Relaxed structures: Ni

Biaxial strain was applied to pure Ni in the (111) plane. Positive strain is tensile. The atoms and the rest of the lattice relaxed, so that the only stress is the imposed one.

Ni (Fm-3m), -0.75% biaxial strain in the (111) plane, spin-polarized, relaxed in PBEsol (VASP):
{"group": "R-3m", "cell": {"a": 2.429, "c": 6.024}, "sites": [["Ni", "3a", 0, 0, 0]]}

Ni (Fm-3m), +0.75% biaxial strain in the (111) plane, spin-polarized, relaxed in PBEsol (VASP):
{"group": "R-3m", "cell": {"a": 2.466, "c": 5.967}, "sites": [["Ni", "3a", 0, 0, 0]]}

Ni (Fm-3m), +1.5% biaxial strain in the (111) plane, spin-polarized, relaxed in PBEsol (VASP):
{"group": "R-3m", "cell": {"a": 2.484, "c": 5.94}, "sites": [["Ni", "3a", 0, 0, 0]]}

Ni (Fm-3m), +1.5% biaxial strain in the (111) plane, other dimensions held, spin-polarized, relaxed in PBEsol (VASP):
{"group": "R-3m", "cell": {"a": 2.484, "c": 5.995}, "sites": [["Ni", "3a", 0, 0, 0]]}
